Relaxed structures: SnGeO4

One point defect at a time was put into SnGeO4: O vacancy (next to 2 Ge and 1 Sn); Ge vacancy; H interstitial. The perfect cell has 24 atoms. Its lattice was held, and the atoms relaxed.

A neutral O vacancy (next to 2 Ge and 1 Sn) in SnGeO4 (P2/c), 24-atom cell, relaxed in r2SCAN:
23
Lattice="0 -4.7847 -4.5546 0 -5.1967 4.544 -5.5152 -0.206 4.5493" pbc="T T T"
O -0.517 -5.154 -3.517
O -2.024 -4.442 -1.232
O -0.506 -7.125 -1.025
O -0.579 -2.071 -1.006
Ge -0.825 -8.751 -0.001
Ge -0.948 -3.633 0.021
O -0.477 -5.296 0.837
O -2.085 -7.989 1.142
O -3.392 -5.49 1.158
O -2.142 -3.047 1.17
Sn -3.695 -8.82 2.241
Sn -1.77 -6.262 2.195
Sn -1.831 -1.422 2.275
Sn -4.059 -4.045 2.613
O -3.411 -7.13 3.349
O -2.044 -4.651 3.378
O -3.432 -2.151 3.367
Ge -4.626 -1.418 4.549
Ge -4.62 -6.587 4.616
O -4.929 -3.09 5.464
O -4.968 -8.085 5.569
O -3.399 -5.719 5.678
O -4.932 -5.028 8.081

A neutral O vacancy (next to 2 Ge and 1 Sn) in SnGeO4 (P2/c), 24-atom cell, relaxed in PBEsol:
23
Lattice="0 -4.7944 -4.563 0 -5.2174 4.5631 -5.5281 -0.2115 4.5631" pbc="T T T"
O -0.503 -5.16 -3.507
O -2.036 -4.454 -1.232
O -0.497 -7.153 -1.031
O -0.572 -2.085 -1.008
Ge -0.83 -8.778 0.009
Ge -0.964 -3.639 0.031
O -0.472 -5.305 0.843
O -2.102 -8.011 1.15
O -3.387 -5.502 1.164
O -2.17 -3.058 1.181
Sn -1.765 -6.285 2.207
Sn -3.712 -8.85 2.258
Sn -1.83 -1.428 2.284
Sn -4.074 -4.063 2.626
O -3.41 -7.154 3.365
O -2.058 -4.674 3.397
O -3.431 -2.166 3.379
Ge -4.627 -6.611 4.635
Ge -4.628 -1.429 4.566
O -4.945 -3.107 5.48
O -4.992 -8.108 5.6
O -3.395 -5.737 5.696
O -4.954 -5.06 8.105

A neutral Ge vacancy in SnGeO4 (P2/c), 24-atom cell, spin-polarized, relaxed in r2SCAN:
23
Lattice="0 -4.7847 -4.5546 0 -5.1967 4.544 -5.5152 -0.206 4.5493" pbc="T T T"
O -0.592 -5.145 -3.629
O -2.213 -4.477 -1.214
O -0.383 -2.054 -1.173
O -0.592 -7.126 -0.934
Ge -0.844 -8.734 -0.009
O -3.37 -5.439 1.139
O -2.083 -8.075 1.202
O -0.383 -5.432 1.165
O -2.213 -3.009 1.206
Sn -3.827 -8.853 2.138
Sn -1.871 -6.341 2.268
Sn -1.728 -1.351 2.273
Sn -3.827 -3.83 2.398
O -2.083 -4.608 3.334
O -3.37 -7.244 3.397
O -3.394 -2.129 3.441
O -4.996 -5.014 3.456
Ge -4.644 -6.451 4.49
Ge -4.644 -1.447 4.601
O -4.944 -8.081 5.534
O -4.996 -2.884 5.635
O -3.394 -5.769 5.65
O -4.944 -5.014 8.1

A neutral Ge vacancy in SnGeO4 (P2/c), 24-atom cell, spin-polarized, relaxed in PBEsol:
23
Lattice="0 -4.7944 -4.563 0 -5.2174 4.5631 -5.5281 -0.2115 4.5631" pbc="T T T"
O -0.584 -5.154 -3.619
O -2.223 -4.484 -1.234
O -0.381 -2.079 -1.153
O -0.584 -7.149 -0.944
Ge -0.851 -8.76 0
O -2.095 -8.092 1.206
O -3.389 -5.488 1.16
O -0.381 -5.43 1.153
O -2.223 -3.024 1.234
Sn -3.812 -8.897 2.185
Sn -1.802 -6.363 2.282
Sn -1.754 -1.357 2.282
Sn -3.812 -3.829 2.378
O -3.389 -7.238 3.403
O -5.013 -5.02 3.443
O -2.095 -4.634 3.357
O -3.39 -2.155 3.48
Ge -4.686 -6.461 4.535
Ge -4.686 -1.471 4.591
O -4.965 -8.116 5.547
O -3.39 -5.777 5.646
O -5.013 -2.911 5.683
O -4.965 -5.033 8.142

A neutral H interstitial in SnGeO4 (P2/c), 24-atom cell, relaxed in r2SCAN:
25
Lattice="0 -4.7847 -4.5546 0 -5.1967 4.544 -5.5152 -0.206 4.5493" pbc="T T T"
O -0.601 -5.195 -3.388
H -0.145 -4.924 -2.52
O -2.179 -4.495 -1.151
O -0.612 -7.162 -1.032
O -0.645 -2.143 -0.931
Ge -0.915 -8.707 -0.043
Ge -0.911 -3.783 -0.001
O -0.601 -5.384 0.966
O -2.149 -8.086 1.167
O -3.485 -5.606 1.152
O -2.154 -3.075 1.165
Sn -3.712 -3.903 2.238
Sn -3.808 -8.877 2.295
Sn -1.835 -6.398 2.264
Sn -1.981 -1.431 2.336
O -3.484 -7.188 3.384
O -5.065 -4.886 3.437
O -2.15 -4.719 3.403
O -3.497 -2.259 3.405
Ge -4.728 -6.493 4.544
Ge -4.712 -1.546 4.544
O -5.012 -3.138 5.521
O -5.034 -8.094 5.554
O -3.496 -5.774 5.717
O -5.055 -5.119 8.159

A neutral H interstitial in SnGeO4 (P2/c), 24-atom cell, relaxed in PBEsol:
25
Lattice="0 -4.7944 -4.563 0 -5.2174 4.5631 -5.5281 -0.2115 4.5631" pbc="T T T"
O -0.587 -5.2 -3.384
H -0.125 -4.942 -2.466
O -2.199 -4.509 -1.15
O -0.606 -7.193 -1.033
O -0.642 -2.15 -0.935
Ge -0.922 -8.742 -0.026
Ge -0.921 -3.791 -0.004
O -0.593 -5.393 0.971
O -2.168 -8.111 1.178
O -3.479 -5.618 1.16
O -2.17 -3.079 1.164
Sn -3.719 -3.912 2.247
Sn -3.828 -8.907 2.31
Sn -1.83 -6.42 2.272
Sn -1.981 -1.435 2.34
O -3.483 -7.216 3.398
O -5.093 -4.912 3.427
O -2.165 -4.744 3.419
O -3.496 -2.27 3.421
Ge -4.737 -6.525 4.563
Ge -4.724 -1.551 4.566
O -5.031 -3.154 5.536
O -5.055 -8.118 5.587
O -3.497 -5.791 5.732
O -5.077 -5.148 8.183
